Relaxed structures: Ga2AsSb

Films of Ga2AsSb with (11-20) faces were cut to different thicknesses. Each has the bulk's composition, and bare surfaces. Indices refer to the conventional cell of the ordered crystal (R3m). On the cubic axes of the simpler crystal in which As and Sb aren't told apart, (11-20) is of the type {110}. The in-plane lattice was held at the bulk's, and all atoms relaxed.

Ga2AsSb (R3m), relaxed in PBEsol (GPAW):
{"group": "R3m", "cell": {"a": 4.177, "c": 20.477}, "sites": [["As", "3a", 0, 0, 0.3749], ["Ga", "3a", 0, 0, 0.0045], ["Ga", "3a", 0, 0, 0.4953], ["Sb", "3a", 0, 0, 0.8753]]}

The (11-20) surface of Ga2AsSb (R3m), 4.2 Å film, relaxed in PBEsol (GPAW):
8
Lattice="7.2401 0.0002 0 -2.4096 6.8211 0 0 0 15.0839" pbc="T T F"
Sb 1.024 4.397 6.097
As 5.84 0.987 6.363
Ga -1.062 3.253 7.252
Ga 1.447 6.712 7.285
Ga 2.651 3.301 7.798
Ga -2.267 6.663 7.832
As 4.635 4.397 8.721
Sb 2.229 0.986 8.987

The (11-20) surface of Ga2AsSb (R3m), 6.3 Å film, relaxed in PBEsol (GPAW):
12
Lattice="7.2401 0.0002 0 -2.4096 6.8211 0 0 0 17.1677" pbc="T T F"
Sb 1.245 4.204 6.146
As 6.059 0.863 6.349
Ga 1.467 6.716 6.869
Ga -1.081 3.246 6.975
Ga 6.918 0.128 8.584
Sb 2.219 0.984 8.584
Ga 2.236 3.651 8.584
As 4.644 4.4 8.584
Ga -1.081 3.246 10.193
Ga 1.467 6.716 10.299
As 6.059 0.863 10.819
Sb 1.245 4.204 11.021

The (11-20) surface of Ga2AsSb (R3m), 8.3 Å film, relaxed in PBEsol (GPAW):
16
Lattice="7.2401 0.0002 0 -2.4096 6.8211 0 0 0 19.2516" pbc="T T F"
Sb 1.221 4.225 6.034
As 6.065 0.855 6.405
Ga 1.503 6.658 6.974
Ga -1.007 3.228 7.066
Ga 2.354 3.56 8.35
Ga 7.025 0.053 8.548
As 4.695 4.354 8.621
Sb 2.292 0.943 8.689
As 5.9 0.944 10.63
Sb 1.087 4.354 10.562
Ga 5.82 3.463 10.703
Ga 3.559 0.149 10.902
Ga -2.212 6.639 12.186
Ga 2.708 3.247 12.278
As 4.86 4.265 12.846
Sb 2.426 0.814 13.218
